Relaxed structures: SnGe4SiN8

One point defect at a time was put into SnGe4SiN8: N vacancy (next to 3 Ge and 1 Si); Ge-on-N antisite (next to 3 Ge and 1 Si); Si-on-Ge antisite. The perfect cell has 28 atoms. Its lattice was held, and the atoms relaxed.

SnGe4SiN8 (F-43m), relaxed in PBEsol:
{"group": "F-43m", "cell": {"a": 8.308}, "sites": [["Ge", "16e", 0.1242, 0.1242, 0.1242], ["N", "16e", 0.1108, 0.1108, 0.8892], ["N", "16e", 0.1285, 0.1285, 0.3715], ["Si", "4b", 0, 0, 0.5], ["Sn", "4d", 0.25, 0.25, 0.75]]}

SnGe4SiN8 (F-43m), relaxed in r2SCAN+D3(BJ):
{"group": "F-43m", "cell": {"a": 8.271}, "sites": [["Ge", "16e", 0.1241, 0.1241, 0.1241], ["N", "16e", 0.1109, 0.1109, 0.8891], ["N", "16e", 0.1285, 0.1285, 0.3715], ["Si", "4b", 0, 0, 0.5], ["Sn", "4d", 0.25, 0.25, 0.75]]}

A neutral N vacancy (next to 3 Ge and 1 Si) in SnGe4SiN8 (F-43m), 28-atom cell, relaxed in r2SCAN:
27
Lattice="0 -4.1481 -4.1481 0 -4.1481 4.1481 -8.2961 0 0" pbc="T T T"
N -0.941 -5.035 -3.211
N -7.372 -3.222 -3.222
Ge -7.273 -5.179 -3.114
Ge -0.989 -3.065 -3.065
Sn -6.211 -2.069 -2.069
N -7.235 -5.212 -1.064
Ge -5.168 -5.201 -1.053
N -3.092 -1.081 -1.081
Ge -7.273 -7.262 -1.031
N -5.045 -3.253 -0.956
Ge -3.078 -3.096 -1.01
N -1.031 -3.066 -1.018
Ge -1.032 -1.002 -1.002
N -0.941 -7.359 -0.887
N -3.216 -5.074 -0.926
N -7.387 -0.916 -0.916
Si -8.274 -4.138 0.01
Si -4.22 -0.036 -0.036
N -5.045 -5.104 0.895
N -3.231 -3.232 0.916
Ge -5.197 -3.14 1.008
N -5.269 -1.127 1.039
Ge -3.078 -5.158 1.052
N -1.031 -5.166 1.083
N -7.239 -3.089 1.059
Sn -2.073 -2.079 2.069
N -5.269 -3.109 3.021

A neutral N vacancy (next to 3 Ge and 1 Si) in SnGe4SiN8 (F-43m), 28-atom cell, relaxed in PBEsol:
27
Lattice="0 -4.1538 -4.1538 0 -4.1538 4.1538 -8.3076 0 0" pbc="T T T"
N -0.943 -5.042 -3.215
N -7.377 -3.227 -3.227
Ge -7.281 -5.188 -3.117
Ge -0.981 -3.07 -3.07
Sn -6.221 -2.07 -2.07
N -7.245 -5.219 -1.065
Ge -5.178 -5.209 -1.055
N -3.098 -1.077 -1.077
Ge -7.281 -7.271 -1.034
N -5.054 -3.257 -0.957
Ge -3.087 -3.101 -1.013
N -1.036 -3.072 -1.025
Ge -1.039 -1.006 -1.006
N -0.943 -7.369 -0.888
N -3.223 -5.083 -0.929
N -7.4 -0.917 -0.917
Si -8.285 -4.146 0.008
Si -4.22 -0.032 -0.032
N -5.054 -5.111 0.897
N -3.236 -3.238 0.916
Ge -5.204 -3.143 1.011
N -5.271 -1.122 1.04
Ge -3.087 -5.167 1.053
N -1.036 -5.179 1.082
N -7.249 -3.093 1.061
Sn -2.076 -2.083 2.07
N -5.271 -3.114 3.032

A neutral N vacancy (next to 3 Ge and 1 Si) in SnGe4SiN8 (F-43m), 28-atom cell, relaxed in r2SCAN+D3(BJ):
27
Lattice="0 -4.1356 -4.1356 0 -4.1356 4.1356 -8.2713 0 0" pbc="T T T"
N -0.939 -5.02 -3.2
N -7.353 -3.212 -3.212
Ge -7.251 -5.163 -3.103
Ge -0.994 -3.056 -3.056
Sn -6.195 -2.064 -2.064
N -7.213 -5.195 -1.06
Ge -5.152 -5.187 -1.051
N -3.081 -1.075 -1.075
Ge -7.251 -7.239 -1.027
N -5.029 -3.243 -0.956
Ge -3.069 -3.087 -1.012
N -1.027 -3.056 -1.013
Ge -1.031 -0.999 -0.999
N -0.939 -7.336 -0.885
N -3.206 -5.061 -0.925
N -7.365 -0.913 -0.913
Si -8.248 -4.125 0.01
Si -4.201 -0.03 -0.03
N -5.029 -5.092 0.892
N -3.222 -3.225 0.91
Ge -3.069 -5.148 1.049
Ge -5.18 -3.131 1.004
N -5.251 -1.122 1.036
N -1.027 -5.148 1.08
N -7.217 -3.079 1.056
Sn -2.068 -2.076 2.06
N -5.251 -3.1 3.014

A neutral Ge-on-N antisite (next to 3 Ge and 1 Si) in SnGe4SiN8 (F-43m), 28-atom cell, relaxed in r2SCAN:
28
Lattice="0 -4.1481 -4.1481 0 -4.1481 4.1481 -8.2961 0 0" pbc="T T T"
N -7.313 -3.248 -3.248
Ge -3.14 -3.164 -3.164
Ge -0.877 -3.076 -3.076
Sn -6.202 -2.091 -2.091
Sn -2.021 -6.174 -2.026
N -7.222 -5.21 -1.062
N -3.126 -1.063 -1.063
Ge -5.187 -5.169 -1.021
N -0.985 -3.052 -0.989
Ge -0.956 -1.021 -1.021
N -3.226 -5.051 -0.903
N -5.093 -3.24 -0.893
Ge -3.076 -3.062 -0.883
N -7.34 -0.926 -0.926
Si -4.447 -0.217 -0.217
Si -8.258 -4.119 0.029
N -5.093 -5.041 0.908
N -0.864 -0.935 0.922
N -3.244 -3.159 0.989
Ge -5.281 -3.138 1.01
N -5.318 -1.163 1.029
Ge -7.271 -1.069 1.03
N -0.985 -5.138 1.096
Ge -3.076 -5.031 1.086
N -7.243 -3.087 1.061
N -5.318 -3.119 2.985
Ge -7.271 -3.118 3.079
N -0.864 -3.226 3.213

A neutral Ge-on-N antisite (next to 3 Ge and 1 Si) in SnGe4SiN8 (F-43m), 28-atom cell, relaxed in PBEsol:
28
Lattice="0 -4.1538 -4.1538 0 -4.1538 4.1538 -8.3076 0 0" pbc="T T T"
N -7.32 -3.251 -3.251
N -0.87 -5.081 -3.225
Ge -3.157 -3.179 -3.179
Ge -0.878 -3.07 -3.07
Sn -6.207 -2.09 -2.09
Sn -2.024 -6.181 -2.028
N -7.232 -5.216 -1.063
N -3.121 -1.067 -1.067
Ge -5.189 -5.181 -1.027
N -0.988 -3.055 -0.99
Ge -0.967 -1.016 -1.016
N -0.87 -7.379 -0.927
N -3.227 -5.057 -0.903
N -5.092 -3.245 -0.898
Ge -3.07 -3.067 -0.887
N -7.352 -0.924 -0.924
Si -4.467 -0.234 -0.234
Si -8.27 -4.127 0.027
N -5.092 -5.051 0.909
N -3.249 -3.162 0.992
Ge -5.289 -3.145 1.009
N -5.325 -1.169 1.032
Ge -7.283 -1.071 1.035
N -0.988 -5.144 1.099
Ge -3.07 -5.04 1.086
N -7.257 -3.092 1.061
N -5.325 -3.121 2.985
Ge -7.283 -3.119 3.083

A neutral Ge-on-N antisite (next to 3 Ge and 1 Si) in SnGe4SiN8 (F-43m), 28-atom cell, relaxed in r2SCAN+D3(BJ):
28
Lattice="0 -4.1356 -4.1356 0 -4.1356 4.1356 -8.2713 0 0" pbc="T T T"
N -7.29 -3.239 -3.239
Ge -3.133 -3.156 -3.156
Ge -0.875 -3.065 -3.065
Sn -6.182 -2.085 -2.085
Sn -2.015 -6.155 -2.019
N -7.201 -5.194 -1.058
N -3.113 -1.06 -1.06
Ge -5.171 -5.155 -1.019
N -0.983 -3.043 -0.987
Ge -0.957 -1.017 -1.017
N -3.216 -5.035 -0.9
N -5.076 -3.23 -0.891
Ge -3.065 -3.054 -0.881
N -7.318 -0.924 -0.924
Si -4.435 -0.218 -0.218
Si -8.233 -4.108 0.028
N -5.076 -5.026 0.906
N -0.863 -0.931 0.92
Ge -5.263 -3.129 1.007
N -3.234 -3.149 0.987
N -5.301 -1.159 1.027
Ge -7.25 -1.067 1.027
N -0.983 -5.122 1.093
Ge -3.065 -5.017 1.082
N -7.222 -3.078 1.057
N -5.301 -3.108 2.976
Ge -7.25 -3.109 3.069
N -0.863 -3.215 3.204

A neutral Si-on-Ge antisite in SnGe4SiN8 (F-43m), 28-atom cell, relaxed in r2SCAN:
28
Lattice="0 -4.1481 -4.1481 0 -4.1481 4.1481 -8.2961 0 0" pbc="T T T"
Sn -6.201 -2.075 -2.073
N -7.231 -5.215 -1.057
N -1.074 -3.077 -1.071
Ge -5.16 -5.185 -1.015
Ge -3.113 -3.12 -1.028
N -3.209 -5.082 -0.858
N -5.059 -3.24 -0.908
Si -0.021 -4.148 0
N -7.379 -7.371 0.923
N -4.995 -5.088 0.94
N -3.209 -3.29 0.934
N -0.939 -0.915 0.915
Ge -1.045 -7.253 1.022
Si -3.124 -5.166 1.018
Ge -5.16 -3.133 1.037
Ge -7.274 -1.029 1.029
N -3.092 -7.168 1.054
N -1.141 -5.202 1.054
N -7.231 -3.091 1.067
N -5.19 -1.067 1.067
Sn -2.088 -2.08 2.08
N -3.092 -5.202 3.02
Ge -1.045 -5.17 3.105
Ge -7.271 -3.119 3.119
N -5.217 -3.077 3.077
N -7.379 -5.071 3.223
N -0.918 -3.227 3.227
Si -4.14 -4.135 4.135

A neutral Si-on-Ge antisite in SnGe4SiN8 (F-43m), 28-atom cell, relaxed in PBEsol:
28
Lattice="0 -4.1538 -4.1538 0 -4.1538 4.1538 -8.3076 0 0" pbc="T T T"
Sn -6.209 -2.078 -2.076
N -7.241 -5.221 -1.058
N -1.075 -3.081 -1.073
Ge -5.168 -5.194 -1.017
Ge -3.116 -3.124 -1.03
N -3.213 -5.089 -0.857
N -5.066 -3.245 -0.909
Si -0.022 -4.154 0
N -7.39 -7.381 0.924
N -4.999 -5.096 0.942
N -3.213 -3.297 0.935
N -0.941 -0.916 0.916
Ge -1.048 -7.262 1.025
Si -3.126 -5.177 1.023
Ge -5.168 -3.137 1.04
Ge -7.282 -1.032 1.032
N -3.098 -7.174 1.054
N -1.146 -5.208 1.054
N -7.241 -3.096 1.068
N -5.196 -1.068 1.068
Sn -2.092 -2.083 2.083
N -3.098 -5.208 3.02
Ge -1.048 -5.179 3.108
Ge -7.28 -3.122 3.122
N -5.224 -3.081 3.081
N -7.39 -5.078 3.227
N -0.918 -3.232 3.232
Si -4.145 -4.14 4.14

A neutral Si-on-Ge antisite in SnGe4SiN8 (F-43m), 28-atom cell, relaxed in r2SCAN+D3(BJ):
28
Lattice="0 -4.1356 -4.1356 0 -4.1356 4.1356 -8.2713 0 0" pbc="T T T"
Sn -6.183 -2.069 -2.067
N -7.209 -5.199 -1.054
N -1.07 -3.068 -1.068
Ge -5.145 -5.17 -1.012
Ge -3.103 -3.11 -1.025
N -3.199 -5.067 -0.855
N -5.044 -3.23 -0.906
Si -0.021 -4.136 0
N -7.357 -7.348 0.921
N -4.98 -5.073 0.937
N -3.199 -3.28 0.931
N -0.937 -0.913 0.913
Ge -1.042 -7.231 1.02
Si -3.114 -5.151 1.015
Ge -5.145 -3.123 1.034
Ge -7.252 -1.027 1.027
N -3.083 -7.147 1.051
N -1.137 -5.186 1.05
N -7.209 -3.082 1.063
N -5.174 -1.064 1.064
Sn -2.082 -2.074 2.074
N -3.083 -5.186 3.011
Ge -1.042 -5.155 3.096
Ge -7.249 -3.109 3.109
N -5.201 -3.068 3.068
N -7.357 -5.056 3.213
N -0.915 -3.217 3.217
Si -4.127 -4.123 4.123
